Mg2FeNb2O8 (C2/c)

The starting structure is Materials Project mp-1048464.

Method
VASP relaxed the atoms and the lattice in PBE+U, with PBE PAW potentials (O, Mg, Fe_pv, Nb_pv), a 520 eV cutoff, Gaussian smearing of 0.05 eV, U = 5.3 eV on Fe d and 4×4×5 k-points along the computed cell's own vectors. r2SCAN was run once at that geometry, with no U, from the same starting spins. The spins are collinear and spin–orbit coupling is left out, so no moment has an orbital part. An atom's moment is the part within a sphere round it, so the atoms' moments needn't add up to the cell's. In a test, such moments on V to Ni lay typically 0.2 to 0.4 μB from measured ordered moments. In a test, a search of spin orders like the one below ended with antiparallel spins for three in four known antiferromagnets, and with parallel ones for seven in eight ferromagnets.

Computing times, on virtual CPUs of a shared Intel Xeon server
Method | k-points | Work | Runs | Total CPU time
PBE+U (VASP) | 4×4×5 | 1 cell of 26 atoms, relaxed | 4 | 17 h
r2SCAN (VASP) | 4×4×5 | 1 cell of 26 atoms, fixed geometry | 1 | 3.4 h
A total includes any relaxation, mostly from another method's geometry, and further runs for band edges, spin states, other properties or references, whose cells and meshes can differ.

The PBE+U formation energy is against the pure elements, each relaxed by the same method but with no U on Fe. It includes the fitted corrections of Wang et al. (2021) that the Materials Project uses: −0.687 eV for each O and −2.256 eV for each Fe. In a test on known compounds, such values lay typically 0.05 eV per atom from measured enthalpies, and over 0.18 in one case of ten. It doesn't show whether the crystal is stable against other compounds.

Results
Property | Method and value
Net spin moment of the 26-atom cell | PBE+U gives 8.00 μB, r2SCAN gives 8.00 μB
Formation energy | PBE+U gives −2.860 eV/atom
Volume | PBE+U gives 11.67 Å³ per atom

In PBE+U the state given has parallel spins, and a gap at the computed k-points. Its spins started with sizes of 5 μB on Fe and 0.6 μB on Nb. The crystal was first relaxed from a start with parallel spins, and one other pattern of signs was then tried at that geometry. The first state is the one given. The other had antiparallel spins that cancel, and lay within 1 meV per atom of Fe of it, above or below. So small a difference leaves the true order open. The relaxation kept the symmetry of the atoms and their starting spins. Any distortions of under 0.02 Å were then averaged out.

Structure
The crystal is monoclinic, C2/c (No. 15), with a = 19.306 Å, b = 6.045 Å, c = 5.201 Å, β = 91.1°. These and the sites are of the conventional cell, and the computed one has 26 atoms.

Element | Site | Position | Spin moment in PBE+U (μB) | Spin moment in r2SCAN (μB)
O | 8f | 0.0717, 0.1083, 0.4156 | 0.01 | 0.03
O | 8f | 0.4402, 0.1233, 0.0951 | 0.02 | 0.05
O | 8f | 0.1884, 0.1057, 0.0404 | 0.00 | 0.01
O | 8f | 0.3086, 0.1450, 0.3878 | 0.00 | 0.00
Mg | 8f | 0.2294, 0.3598, 0.2523 | 0.00 | 0.00
Fe | 4e | 0, 0.3447, 1/4 | 3.75 | 3.66
Nb | 8f | 0.3833, 0.3292, 0.2462 | 0.04 | 0.04